Relaxed structures: Si8C5Ge3

Hydrostatic pressure was applied to Si8C5Ge3. The atoms and the lattice relaxed at each pressure.

Si8C5Ge3 (Pm), unstable to distortion according to a learned potential, relaxed in PBEsol (VASP):
{"group": "Pm", "cell": {"a": 6.543, "b": 2.956, "c": 11.221, "beta": 100.5}, "sites": [["C", "1a", 0.6802, 0, 0.0763], ["C", "1a", 0.8726, 0, 0.629], ["C", "1b", 0.0973, 0.5, 0.8542], ["C", "1b", 0.7718, 0.5, 0.5745], ["C", "1b", 0.9273, 0.5, 0.3004], ["Ge", "1a", 0.4274, 0, 0.3416], ["Ge", "1a", 0.62, 0, 0.8924], ["Ge", "1b", 0.1475, 0.5, 0.0337], ["Si", "1a", 0.071, 0, 0.3742], ["Si", "1a", 0.151, 0, 0.5896], ["Si", "1a", 0.4254, 0, 0.1284], ["Si", "1a", 0.9329, 0, 0.8008], ["Si", "1b", 0.3336, 0.5, 0.7748], ["Si", "1b", 0.4797, 0.5, 0.5956], ["Si", "1b", 0.7237, 0.5, 0.4022], ["Si", "1b", 0.8388, 0.5, 0.1323]]}

Si8C5Ge3 (Pm), at 5 GPa, relaxed in r2SCAN (VASP):
{"group": "Pm", "cell": {"a": 6.462, "b": 2.936, "c": 11.13, "beta": 100.44}, "sites": [["C", "1a", 0.6821, 0, 0.0767], ["C", "1a", 0.8745, 0, 0.6292], ["C", "1b", 0.096, 0.5, 0.8547], ["C", "1b", 0.7695, 0.5, 0.5734], ["C", "1b", 0.9272, 0.5, 0.3016], ["Ge", "1a", 0.4262, 0, 0.3379], ["Ge", "1a", 0.6191, 0, 0.8921], ["Ge", "1b", 0.1482, 0.5, 0.0343], ["Si", "1a", 0.0726, 0, 0.3747], ["Si", "1a", 0.1546, 0, 0.5899], ["Si", "1a", 0.425, 0, 0.1266], ["Si", "1a", 0.9316, 0, 0.801], ["Si", "1b", 0.3336, 0.5, 0.7753], ["Si", "1b", 0.4792, 0.5, 0.5978], ["Si", "1b", 0.72, 0.5, 0.4015], ["Si", "1b", 0.8407, 0.5, 0.1333]]}

Si8C5Ge3 (Pm), at 5 GPa, relaxed in PBEsol (VASP):
{"group": "Pm", "cell": {"a": 6.475, "b": 2.916, "c": 11.098, "beta": 100.45}, "sites": [["C", "1a", 0.6789, 0, 0.0753], ["C", "1a", 0.8712, 0, 0.6294], ["C", "1b", 0.0981, 0.5, 0.8548], ["C", "1b", 0.7723, 0.5, 0.5745], ["C", "1b", 0.9281, 0.5, 0.2993], ["Ge", "1a", 0.4272, 0, 0.3431], ["Ge", "1a", 0.6186, 0, 0.8918], ["Ge", "1b", 0.1479, 0.5, 0.0343], ["Si", "1a", 0.0722, 0, 0.3746], ["Si", "1a", 0.1513, 0, 0.5903], ["Si", "1a", 0.4253, 0, 0.1296], ["Si", "1a", 0.9311, 0, 0.8016], ["Si", "1b", 0.3338, 0.5, 0.7745], ["Si", "1b", 0.4789, 0.5, 0.5943], ["Si", "1b", 0.7249, 0.5, 0.4016], ["Si", "1b", 0.8402, 0.5, 0.1312]]}

Si8C5Ge3 (Pm), at 10 GPa, relaxed in r2SCAN (VASP):
{"group": "Pm", "cell": {"a": 6.407, "b": 2.9, "c": 11.022, "beta": 100.39}, "sites": [["C", "1a", 0.681, 0, 0.076], ["C", "1a", 0.8734, 0, 0.6294], ["C", "1b", 0.0966, 0.5, 0.8551], ["C", "1b", 0.7702, 0.5, 0.5734], ["C", "1b", 0.928, 0.5, 0.3007], ["Ge", "1a", 0.4259, 0, 0.3394], ["Ge", "1a", 0.6179, 0, 0.8917], ["Ge", "1b", 0.1483, 0.5, 0.0346], ["Si", "1a", 0.0733, 0, 0.3751], ["Si", "1a", 0.155, 0, 0.5905], ["Si", "1a", 0.4249, 0, 0.1277], ["Si", "1a", 0.9302, 0, 0.8015], ["Si", "1b", 0.3336, 0.5, 0.7749], ["Si", "1b", 0.4788, 0.5, 0.5966], ["Si", "1b", 0.7213, 0.5, 0.401], ["Si", "1b", 0.8417, 0.5, 0.1324]]}

Si8C5Ge3 (Pm), at 10 GPa, relaxed in PBEsol (VASP):
{"group": "Pm", "cell": {"a": 6.415, "b": 2.88, "c": 10.995, "beta": 100.44}, "sites": [["C", "1a", 0.6777, 0, 0.0745], ["C", "1a", 0.8699, 0, 0.6297], ["C", "1b", 0.099, 0.5, 0.8553], ["C", "1b", 0.7726, 0.5, 0.5746], ["C", "1b", 0.9289, 0.5, 0.2982], ["Ge", "1a", 0.427, 0, 0.3445], ["Ge", "1a", 0.6175, 0, 0.8914], ["Ge", "1b", 0.1484, 0.5, 0.0347], ["Si", "1a", 0.0728, 0, 0.375], ["Si", "1a", 0.1514, 0, 0.5909], ["Si", "1a", 0.4254, 0, 0.1309], ["Si", "1a", 0.9298, 0, 0.8022], ["Si", "1b", 0.3339, 0.5, 0.774], ["Si", "1b", 0.478, 0.5, 0.5929], ["Si", "1b", 0.7264, 0.5, 0.4011], ["Si", "1b", 0.8413, 0.5, 0.1302]]}

Si8C5Ge3 (Pm), at 20 GPa, relaxed in r2SCAN (VASP):
{"group": "Pm", "cell": {"a": 6.314, "b": 2.84, "c": 10.843, "beta": 100.29}, "sites": [["C", "1a", 0.679, 0, 0.0747], ["C", "1a", 0.8712, 0, 0.6301], ["C", "1b", 0.0983, 0.5, 0.8559], ["C", "1b", 0.7709, 0.5, 0.5737], ["C", "1b", 0.9293, 0.5, 0.2987], ["Ge", "1a", 0.4258, 0, 0.3423], ["Ge", "1a", 0.6159, 0, 0.8909], ["Ge", "1b", 0.1493, 0.5, 0.0353], ["Si", "1a", 0.0739, 0, 0.3756], ["Si", "1a", 0.1544, 0, 0.5914], ["Si", "1a", 0.4254, 0, 0.13], ["Si", "1a", 0.9284, 0, 0.8026], ["Si", "1b", 0.3337, 0.5, 0.7739], ["Si", "1b", 0.4772, 0.5, 0.5938], ["Si", "1b", 0.7241, 0.5, 0.4004], ["Si", "1b", 0.8432, 0.5, 0.1307]]}

Si8C5Ge3 (Pm), at 20 GPa, relaxed in PBEsol (VASP):
{"group": "Pm", "cell": {"a": 6.318, "b": 2.822, "c": 10.82, "beta": 100.37}, "sites": [["C", "1a", 0.6754, 0, 0.0733], ["C", "1a", 0.8677, 0, 0.6303], ["C", "1b", 0.1009, 0.5, 0.856], ["C", "1b", 0.773, 0.5, 0.5747], ["C", "1b", 0.9302, 0.5, 0.2961], ["Ge", "1a", 0.4271, 0, 0.3472], ["Ge", "1a", 0.6154, 0, 0.8906], ["Ge", "1b", 0.1497, 0.5, 0.0353], ["Si", "1a", 0.0737, 0, 0.3754], ["Si", "1a", 0.151, 0, 0.5917], ["Si", "1a", 0.426, 0, 0.1335], ["Si", "1a", 0.9278, 0, 0.8033], ["Si", "1b", 0.3341, 0.5, 0.7732], ["Si", "1b", 0.4763, 0.5, 0.5905], ["Si", "1b", 0.729, 0.5, 0.4003], ["Si", "1b", 0.8428, 0.5, 0.1283]]}
